Relaxed structures: NbMo

Shear strain was applied to NbMo between [010] and [001]. The strain is the decrease of the right angle between them, in hundredths of a radian. Indices refer to the conventional cell of the ordered crystal (Cmmm). On the cubic axes of the simpler crystal in which Nb and Mo aren't told apart, [001] is of the type <110> and [010] is of the type <110>. Only the atoms relaxed in the strained cells.

NbMo (Cmmm), +1.8% shear strain between [010] and [001], relaxed in PBE (ABINIT):
{"group": "C2/m", "cell": {"a": 4.602, "b": 3.23, "c": 4.528, "beta": 91.03}, "sites": [["Mo", "2a", 0, 0, 0], ["Nb", "2d", 0, 0.5, 0.5]]}

NbMo (Cmmm), +3.6% shear strain between [010] and [001], relaxed in PBE (ABINIT):
{"group": "C2/m", "cell": {"a": 4.603, "b": 3.23, "c": 4.529, "beta": 92.06}, "sites": [["Mo", "2a", 0, 0, 0], ["Nb", "2d", 0, 0.5, 0.5]]}

NbMo (Cmmm), +5.4% shear strain between [010] and [001], relaxed in PBE (ABINIT):
{"group": "C2/m", "cell": {"a": 4.604, "b": 3.23, "c": 4.53, "beta": 93.09}, "sites": [["Mo", "2a", 0, 0, 0], ["Nb", "2d", 0, 0.5, 0.5]]}
